Relaxed structures: MnSe

One point defect at a time was put into MnSe: Mn vacancy; Se vacancy; Mn-on-Se antisite. The perfect cell has 28 atoms. Its lattice was held, and the atoms relaxed.

A neutral Mn vacancy in MnSe (R-3m), 28-atom cell, spin-polarized, relaxed in PBE (GPAW):
{"group": "R-3", "cell": {"a": 10.108, "c": 18.615}, "sites": [["Mn", "3b", 0, 0, 0.5], ["Mn", "18f", 0.0426, 0.8051, 0.1652], ["Mn", "18f", 0.0562, 0.8088, 0.6691], ["Se", "6c", 0, 0, 0.2495], ["Se", "18f", 0.0431, 0.7995, 0.9128], ["Se", "18f", 0.0468, 0.8102, 0.4156]]}

A neutral Se vacancy in MnSe (R-3m), 28-atom cell, spin-polarized, relaxed in PBE (GPAW):
{"group": "R3", "cell": {"a": 10.108, "c": 18.615}, "sites": [["Mn", "3a", 0, 0, 0.1265], ["Mn", "3a", 0, 0, 0.6263], ["Mn", "9b", 0.0436, 0.8621, 0.9021], ["Mn", "9b", 0.0613, 0.8203, 0.301], ["Mn", "9b", 0.1081, 0.4216, 0.1174], ["Mn", "9b", 0.1166, 0.3884, 0.6473], ["Se", "3a", 0, 0, 0.3875], ["Se", "9b", 0.0665, 0.8244, 0.041], ["Se", "9b", 0.0683, 0.8189, 0.5514], ["Se", "9b", 0.1428, 0.4346, 0.8779], ["Se", "9b", 0.1726, 0.4418, 0.3841]]}

A neutral Mn-on-Se antisite in MnSe (R-3m), 28-atom cell, spin-polarized, relaxed in PBE (GPAW):
28
Lattice="2.682 8.0849 0.0194 -8.0849 0.0194 2.682 0.0194 -2.682 8.0849" pbc="T T T"
Mn 2.423 7.542 0.163
Se -5.613 -0.11 2.515
Mn -2.897 -0.165 2.592
Se -2.754 2.566 2.584
Se 0.012 5.281 2.595
Se -0.156 0.017 2.669
Mn -5.465 2.571 2.732
Mn -2.64 5.232 2.663
Mn 0.006 2.662 2.963
Se -3.048 5.399 5.222
Se -2.851 -0.055 5.263
Mn -5.536 -0.01 5.279
Mn -0.193 0.344 5.264
Se -5.476 2.602 5.343
Mn -2.757 2.743 5.269
Se -0.103 2.883 5.435
Mn 1.042 5.803 5.697
Mn -5.325 5.7 6.421
Mn -2.573 5.183 7.737
Se -0.148 -0.174 7.796
Se -5.52 -0.273 7.982
Mn -2.851 -0.086 8.039
Se -2.745 2.61 7.985
Se -0.062 5.307 8.019
Mn 0.116 2.548 8.093
Mn -5.094 3.704 8.167
Mn -7.21 -1.803 8.89
Se -5.412 2.467 10.399
